Relaxed structures: LiAgNb2O6

Biaxial strain was applied to LiAgNb2O6 in the (0001) plane. Positive strain is tensile. The atoms and the rest of the lattice relaxed, so that the only stress is the imposed one.

LiAgNb2O6 (R3), +1.2% biaxial strain in the (0001) plane, relaxed in PBE (VASP):
{"group": "R3", "cell": {"a": 5.415, "c": 15.228}, "sites": [["Ag", "3a", 0, 0, 0.3657], ["Li", "3a", 0, 0, 0.6383], ["Nb", "3a", 0, 0, 0.1491], ["Nb", "3a", 0, 0, 0.8532], ["O", "9b", 0.011, 0.6028, 0.426], ["O", "9b", 0.0373, 0.3384, 0.9052]]}

LiAgNb2O6 (R3), +2.4% biaxial strain in the (0001) plane, relaxed in PBE (VASP):
{"group": "R3", "cell": {"a": 5.479, "c": 15.095}, "sites": [["Ag", "3a", 0, 0, 0.3672], ["Li", "3a", 0, 0, 0.6413], ["Nb", "3a", 0, 0, 0.1481], ["Nb", "3a", 0, 0, 0.8533], ["O", "9b", 0.0095, 0.5999, 0.425], ["O", "9b", 0.0416, 0.3372, 0.9051]]}

LiAgNb2O6 (R3), +3.6% biaxial strain in the (0001) plane, relaxed in PBE (VASP):
{"group": "R3", "cell": {"a": 5.543, "c": 14.99}, "sites": [["Ag", "3a", 0, 0, 0.3683], ["Li", "3a", 0, 0, 0.6436], ["Nb", "3a", 0, 0, 0.1472], ["Nb", "3a", 0, 0, 0.8535], ["O", "9b", 0.0078, 0.5974, 0.4242], ["O", "9b", 0.0457, 0.3358, 0.905]]}

LiAgNb2O6 (R3), +3.6% biaxial strain in the (0001) plane, other dimensions held, relaxed in PBE (VASP):
{"group": "R3", "cell": {"a": 5.543, "c": 15.426}, "sites": [["Ag", "3a", 0, 0, 0.3666], ["Li", "3a", 0, 0, 0.6185], ["Nb", "3a", 0, 0, 0.1505], ["Nb", "3a", 0, 0, 0.8541], ["O", "9b", 0.0018, 0.3711, 0.5724], ["O", "9b", 0.0042, 0.6045, 0.431]]}
